Relaxed structures: B2AsSb

Biaxial strain was applied to B2AsSb in the (11-20) plane. Positive strain is tensile. Indices refer to the conventional cell of the ordered crystal (R3m). On the cubic axes of the simpler crystal in which As and Sb aren't told apart, (11-20) is of the type {110}. The atoms and the rest of the lattice relaxed, so that the only stress is the imposed one.

B2AsSb (R3m), relaxed in PBEsol (VASP):
{"group": "R3m", "cell": {"a": 3.546, "c": 17.405}, "sites": [["As", "3a", 0, 0, 0.9989], ["B", "3a", 0, 0, 0.3698], ["B", "3a", 0, 0, 0.8808], ["Sb", "3a", 0, 0, 0.5005]]}

B2AsSb (R3m), +1.5% biaxial strain in the (11-20) plane, relaxed in PBEsol (VASP):
{"group": "Cm", "cell": {"a": 6.234, "b": 3.529, "c": 6.244, "beta": 109.44}, "sites": [["As", "2a", 0.4988, 0.5, 0.9958], ["B", "2a", 0.3697, 0, 0.1098], ["B", "2a", 0.38, 0.5, 0.6429], ["Sb", "2a", 0.0015, 0.5, 0.5015]]}

B2AsSb (R3m), +3% biaxial strain in the (11-20) plane, relaxed in PBEsol (VASP):
{"group": "Cm", "cell": {"a": 6.326, "b": 3.515, "c": 6.337, "beta": 109.44}, "sites": [["As", "2a", 0.0014, 0, 0.0049], ["B", "2a", 0.1207, 0, 0.3568], ["B", "2a", 0.1301, 0.5, 0.8899], ["Sb", "2a", 0.4978, 0, 0.4984]]}

B2AsSb (R3m), +4.5% biaxial strain in the (11-20) plane, relaxed in PBEsol (VASP):
{"group": "Cm", "cell": {"a": 6.418, "b": 3.503, "c": 6.429, "beta": 109.44}, "sites": [["As", "2a", 0.4982, 0.5, 0.9944], ["B", "2a", 0.3703, 0, 0.1103], ["B", "2a", 0.3787, 0.5, 0.6434], ["Sb", "2a", 0.0028, 0.5, 0.5019]]}

B2AsSb (R3m), +4.5% biaxial strain in the (11-20) plane, other dimensions held, relaxed in PBEsol (VASP):
{"group": "Cm", "cell": {"a": 6.418, "b": 3.546, "c": 6.429, "beta": 109.44}, "sites": [["As", "2a", 0.0018, 0, 0.0055], ["B", "2a", 0.1209, 0, 0.3571], ["B", "2a", 0.1297, 0.5, 0.8897], ["Sb", "2a", 0.4976, 0, 0.4977]]}
